Relaxed structures: Co3NiSi4

One point defect at a time was put into Co3NiSi4: Si vacancy (next to 6 Co, 1 Ni and 6 Si); Ni vacancy. The perfect cell has 32 atoms. Its lattice was held, and the atoms relaxed.

A neutral Si vacancy (next to 6 Co, 1 Ni and 6 Si) in Co3NiSi4 (R3), 32-atom cell, relaxed in PBEsol (VASP):
{"group": "R3", "cell": {"a": 12.431, "c": 7.649}, "sites": [["Co", "9b", 0.0438, 0.6979, 0.9507], ["Co", "9b", 0.0467, 0.2045, 0.9548], ["Co", "9b", 0.1373, 0.0148, 0.6115], ["Co", "9b", 0.155, 0.4556, 0.9479], ["Ni", "3a", 0, 0, 0.1446], ["Ni", "9b", 0.1667, 0.3335, 0.4802], ["Si", "9b", 0.0196, 0.8841, 0.3888], ["Si", "9b", 0.0212, 0.3848, 0.3878], ["Si", "9b", 0.0294, 0.8211, 0.7274], ["Si", "9b", 0.1665, 0.832, 0.1732], ["Si", "9b", 0.1893, 0.7151, 0.7157]]}

A neutral Ni vacancy in Co3NiSi4 (R3), 32-atom cell, relaxed in PBEsol (VASP):
{"group": "R3", "cell": {"a": 12.431, "c": 7.649}, "sites": [["Co", "9b", 0.0464, 0.7006, 0.9502], ["Co", "9b", 0.0475, 0.1999, 0.9519], ["Co", "9b", 0.1331, 0.0142, 0.618], ["Co", "9b", 0.1555, 0.4541, 0.9495], ["Ni", "9b", 0.1666, 0.3336, 0.4795], ["Si", "3a", 0, 0, 0.8538], ["Si", "9b", 0.0007, 0.501, 0.8415], ["Si", "9b", 0.0196, 0.3852, 0.3862], ["Si", "9b", 0.0205, 0.8863, 0.384], ["Si", "9b", 0.0324, 0.8133, 0.7181], ["Si", "9b", 0.1891, 0.1417, 0.0539]]}
